Computed properties of BiSbSTeSe (Cm)

This crystal was derived from BiSbSTe2 (Cm; itself made from Sb2Te3 by substitution) by replacing 50% of the Te by Se in an ordered pattern.

How was it computed?
We optimised the atoms and lattice with plane-wave rev-vdW-DF2 in VASP, keeping the symmetry. We then ran the hybrid HSE06@PBE (GPAW) on the result. For comparison we relaxed it with the machine-learned potential PET-OMat-S+D3(BJ).

Computing times, on virtual CPUs of a shared Intel Xeon server
Method | k-points | One run
rev-vdW-DF2 (VASP) | 6×3×6 | not given
SCAN (VASP) | 6×3×6 | not given
HSE06@PBE (GPAW) | 3×2×3 | 4.1 min on 4 CPUs
PET-OMat-S+D3(BJ) | n/a | under 1 s on 1 CPU
One run is the wall time to compute the 10-atom cell from scratch, at fixed geometry with those k-points, plus any analysis of its bands, orbitals and charges, which differs between methods.

Spin-orbit coupling is left out of the properties listed below, though the crystal holds Bi, Sb and Te. The formation energy's elemental references include the S8 molecule.

Where are the atoms?
The crystal is monoclinic (Cm). Its primitive cell in extended XYZ format, in Å:
10
Lattice="0 4.1551 0 0.871 0 -7.1153 -9.9168 -2.0775 0.0892" pbc="T T T"
S -2.74 2.078 -6.434
S -3.108 0 -2.667
Sb -1.991 2.078 -1.364
Sb -7.485 2.078 -2.073
Se -5.883 2.078 -4.254
Se -0.139 0 -0.006
Te -5.937 0 -0.676
Te 0.362 2.078 -3.5
Bi -1.426 0 -5.017
Bi -7.399 0 -5.672

What does the calculation predict?
Property | Method and value
Band gap (eV) | rev-vdW-DF2 gives 0.39, HSE06@PBE gives 0.60
Formation energy (eV/atom) | rev-vdW-DF2 gives −0.276, PET-OMat-S+D3(BJ) gives −0.277
Volume per atom (Å³) | rev-vdW-DF2 gives 29.29, PET-OMat-S+D3(BJ) gives 28.58
Bulk modulus (GPa) | PET-OMat-S+D3(BJ) gives 32

In rev-vdW-DF2 the gap is nearly direct; the valence edge is mainly Te p and S p.

What is known of its stability?
At 0 K, PET-OMat-S+D3(BJ) finds no imaginary vibration in a supercell of 80 atoms. Its rev-vdW-DF2 energy of mixing from BiSbSTe2 and BiSbSSe2 in the Cm structure is +11 meV/atom.